Ti4Te5S3 (Cm)

This crystal was modelled from HfS2 (P-3m1) by replacing 62.5% of the S by Te in an ordered pattern, then replacing Hf by Ti.

How was it computed?
We optimised the atoms and lattice with plane-wave r2SCAN+D3(BJ) in our DFT code, keeping the symmetry. We then ran LDA (Quantum ESPRESSO) on the result. For comparison we relaxed it with rVV10 (our DFT code).

Computing times, on virtual CPUs of a shared AMD EPYC server
Method | k-points | One run
r2SCAN+D3(BJ) (our DFT code) | 5×5×5 | 2.9 min on 2 CPUs
r2SCAN+D3(BJ) (VASP) | 5×5×5 | not given
rVV10 (our DFT code) | 5×5×5 | 2.8 min on 1 CPU
LDA (Quantum ESPRESSO) | 5×5×5 | not given
r2SCAN+rVV10 (VASP) | 5×5×5 | not given
TM (VASP) | 5×5×5 | not given
HSE06+D3(BJ) (VASP) | 3×3×3 | not given
HISS+SOC (our DFT code) | 3×3×3 | 17 min on 12 CPUs
PBEsol+DMFT (w2dynamics) | 6×6×6 | not given
One run is the wall time to compute the 12-atom cell from scratch, at fixed geometry with those k-points, plus any analysis of its bands, orbitals and charges, which differs between methods. DMFT's k-points and times are for primitive cells, which can have fewer atoms, and one run covers its bands and all the iterations of its loop.

The formation energy's elemental references include the S8 molecule. The density of states is a broadened average over interpolated bands, and can be 20% or more from the value at the Fermi level itself.

Where are the atoms?
Monoclinic, Cm (No. 8), with a = 12.524 Å, b = 7.163 Å, c = 6.572 Å, β = 92.6°
Te 4b (0.0910, 0.250, 0.275), 2a (0.8391, 0, 0.257), 4b (0.4104, 0.249, 0.723)
S 2a (0.3393, 0, 0.190), 2a (0.6622, 0, 0.804), 2a (0.1592, 0, 0.790)
Ti 2a (0.0037, 0, 0.990), 2a (0.5011, 0, 0.999), 4b (0.2463, 0.240, 0.988)

What does the calculation predict?
Method | Formation energy (eV/atom) | Volume per atom (Å³) | Density of states within 0.4 eV of E_F (states/eV per atom)
r2SCAN+D3(BJ) | −1.102 | 24.54 | 0.38
rVV10 | −0.940 | 25.26 | 0.49
LDA | n/a | n/a | 0.47

It has no band gap in r2SCAN+D3(BJ), and the states at the Fermi level are mainly Ti d. Dynamical mean-field theory (PBEsol+DMFT in w2dynamics; U = 3.7 eV and J = 0.57 eV on Ti d; a static U of 3 eV on S p and 2 eV on Te p) describes the paramagnet at 600 K. Such results depend on U and J, and some true Mott insulators stay metals. The paramagnet is a Fermi liquid. It has a mass enhancement of 1.1 and no large unscreened d moment.